Relaxed structures: SrCaNI

In SrCaNI, one Ca atom in 7 was replaced by Sc or Bi. All runs used one cell of 28 atoms, in which the atoms and the lattice relaxed.

SrCaNI (R3m), relaxed in r2SCAN+D3(BJ):
{"group": "R3m", "cell": {"a": 3.884, "c": 22.384}, "sites": [["Ca", "3a", 0, 0, 0.4448], ["I", "3a", 0, 0, 0.218], ["N", "3a", 0, 0, 0.7259], ["Sr", "3a", 0, 0, 0.9996]]}

Sc substituting for Ca in SrCaNI (R3m), 1 in 7, spin-polarized, relaxed in r2SCAN:
{"group": "R3", "cell": {"a": 10.267, "c": 22.469}, "sites": [["Ca", "9b", 0.0553, 0.2411, 0.6837], ["Ca", "9b", 0.1367, 0.7101, 0.0177], ["I", "3a", 0, 0, 0.7891], ["I", "9b", 0.0461, 0.2382, 0.4559], ["I", "9b", 0.1462, 0.7123, 0.789], ["N", "3a", 0, 0, 0.2976], ["N", "9b", 0.0412, 0.2107, 0.9677], ["N", "9b", 0.1455, 0.7191, 0.298], ["Sc", "3a", 0, 0, 0.0056], ["Sr", "3a", 0, 0, 0.5709], ["Sr", "9b", 0.0454, 0.2372, 0.2382], ["Sr", "9b", 0.1384, 0.7131, 0.5682]]}

Sc substituting for Ca in SrCaNI (R3m), 1 in 7, spin-polarized, relaxed in PBEsol:
{"group": "R3", "cell": {"a": 10.126, "c": 22.25}, "sites": [["Ca", "9b", 0.0441, 0.8039, 0.6487], ["Ca", "9b", 0.1471, 0.4256, 0.9826], ["I", "3a", 0, 0, 0.2109], ["I", "9b", 0.0454, 0.8132, 0.878], ["I", "9b", 0.1414, 0.4284, 0.2109], ["N", "3a", 0, 0, 0.7025], ["N", "9b", 0.0525, 0.8121, 0.3688], ["N", "9b", 0.1634, 0.4554, 0.6988], ["Sc", "3a", 0, 0, 0.993], ["Sr", "3a", 0, 0, 0.4296], ["Sr", "9b", 0.0463, 0.8053, 0.0986], ["Sr", "9b", 0.1412, 0.4294, 0.4288]]}

Sc substituting for Ca in SrCaNI (R3m), 1 in 7, spin-polarized, relaxed in r2SCAN+D3(BJ):
{"group": "R3", "cell": {"a": 10.203, "c": 22.276}, "sites": [["Ca", "9b", 0.0549, 0.2409, 0.6839], ["Ca", "9b", 0.1372, 0.7105, 0.0178], ["I", "3a", 0, 0, 0.7891], ["I", "9b", 0.0462, 0.2382, 0.4558], ["I", "9b", 0.1463, 0.7121, 0.7887], ["N", "3a", 0, 0, 0.2977], ["N", "9b", 0.0414, 0.2115, 0.9679], ["N", "9b", 0.1456, 0.7192, 0.298], ["Sc", "3a", 0, 0, 0.0065], ["Sr", "3a", 0, 0, 0.5705], ["Sr", "9b", 0.0449, 0.2373, 0.238], ["Sr", "9b", 0.1383, 0.7131, 0.5681]]}

Bi substituting for Ca in SrCaNI (R3m), 1 in 7, spin-polarized, relaxed in r2SCAN:
{"group": "R3", "cell": {"a": 10.358, "c": 22.737}, "sites": [["Bi", "3a", 0, 0, 0.9997], ["Ca", "9b", 0.0455, 0.8067, 0.6495], ["Ca", "9b", 0.1451, 0.4287, 0.9831], ["I", "3a", 0, 0, 0.212], ["I", "9b", 0.0488, 0.8082, 0.872], ["I", "9b", 0.1414, 0.4298, 0.2105], ["N", "3a", 0, 0, 0.7012], ["N", "9b", 0.0445, 0.8078, 0.3686], ["N", "9b", 0.1366, 0.4201, 0.7036], ["Sr", "3a", 0, 0, 0.4279], ["Sr", "9b", 0.0493, 0.8081, 0.0983], ["Sr", "9b", 0.1464, 0.4301, 0.428]]}

Bi substituting for Ca in SrCaNI (R3m), 1 in 7, spin-polarized, relaxed in PBEsol:
{"group": "R3", "cell": {"a": 10.211, "c": 22.506}, "sites": [["Bi", "3a", 0, 0, 0.9979], ["Ca", "9b", 0.0449, 0.8066, 0.6492], ["Ca", "9b", 0.1452, 0.4292, 0.9827], ["I", "3a", 0, 0, 0.2113], ["I", "9b", 0.0486, 0.8087, 0.8727], ["I", "9b", 0.1414, 0.4297, 0.2106], ["N", "3a", 0, 0, 0.7015], ["N", "9b", 0.045, 0.8082, 0.3686], ["N", "9b", 0.138, 0.4217, 0.7035], ["Sr", "3a", 0, 0, 0.4285], ["Sr", "9b", 0.0492, 0.8082, 0.0985], ["Sr", "9b", 0.1458, 0.4299, 0.4285]]}

Bi substituting for Ca in SrCaNI (R3m), 1 in 7, spin-polarized, relaxed in r2SCAN+D3(BJ):
{"group": "R3", "cell": {"a": 10.297, "c": 22.562}, "sites": [["Bi", "3a", 0, 0, 0.9991], ["Ca", "9b", 0.045, 0.8066, 0.6492], ["Ca", "9b", 0.145, 0.4288, 0.9828], ["I", "3a", 0, 0, 0.2117], ["I", "9b", 0.0488, 0.8084, 0.8725], ["I", "9b", 0.1413, 0.4298, 0.2105], ["N", "3a", 0, 0, 0.7011], ["N", "9b", 0.0449, 0.808, 0.3685], ["N", "9b", 0.1367, 0.4204, 0.7036], ["Sr", "3a", 0, 0, 0.4282], ["Sr", "9b", 0.0492, 0.8081, 0.0985], ["Sr", "9b", 0.1462, 0.4301, 0.4283]]}
